Relaxed structures: W2S3Se

One point defect at a time was put into W2S3Se: S vacancy (site 1 of 3); S vacancy (site 3 of 3); Se vacancy. The perfect cell has 24 atoms. Its lattice was held, and the atoms relaxed.

A neutral S vacancy (site 1 of 3) in W2S3Se (P3m1), 24-atom cell, relaxed in PBE+D3(BJ):
{"group": "P3m1", "cell": {"a": 6.368, "c": 12.299}, "sites": [["S", "1c", "2/3", "1/3", 0.1261], ["S", "1c", "2/3", "1/3", 0.3806], ["S", "3d", 0.1663, 0.3327, 0.3805], ["S", "3d", 0.1668, 0.3336, 0.126], ["S", "3d", 0.5004, 0.0008, 0.6165], ["Se", "1a", 0, 0, 0.8854], ["Se", "3d", 0.0048, 0.5024, 0.8807], ["W", "1a", 0, 0, 0.2529], ["W", "1c", "2/3", "1/3", 0.7411], ["W", "3d", 0.1612, 0.3225, 0.7422], ["W", "3d", 0.5, 0, 0.2533]]}

A neutral S vacancy (site 3 of 3) in W2S3Se (P3m1), 24-atom cell, relaxed in PBE+D3(BJ):
{"group": "P3m1", "cell": {"a": 6.368, "c": 12.299}, "sites": [["S", "1a", 0, 0, 0.1251], ["S", "1b", "1/3", "2/3", 0.6158], ["S", "3d", 0.0019, 0.5009, 0.3797], ["S", "3d", 0.3328, 0.1664, 0.6157], ["S", "3d", 0.503, 0.006, 0.1272], ["Se", "1b", "1/3", "2/3", 0.8827], ["Se", "3d", 0.3335, 0.1667, 0.8828], ["W", "1a", 0, 0, 0.7421], ["W", "1b", "1/3", "2/3", 0.253], ["W", "3d", 0.3251, 0.1625, 0.2532], ["W", "3d", 0.5, 0.0001, 0.7419]]}

A neutral Se vacancy in W2S3Se (P3m1), 24-atom cell, relaxed in PBE+D3(BJ):
{"group": "P3m1", "cell": {"a": 6.368, "c": 12.299}, "sites": [["S", "1a", 0, 0, 0.6123], ["S", "1c", "2/3", "1/3", 0.1247], ["S", "1c", "2/3", "1/3", 0.3791], ["S", "3d", 0.007, 0.5035, 0.6194], ["S", "3d", 0.1663, 0.3326, 0.1246], ["S", "3d", 0.1668, 0.3337, 0.3791], ["Se", "3d", 0.5005, 0.0011, 0.8835], ["W", "1a", 0, 0, 0.2521], ["W", "1c", "2/3", "1/3", 0.7434], ["W", "3d", 0.0001, 0.5, 0.2517], ["W", "3d", 0.1594, 0.3188, 0.7432]]}
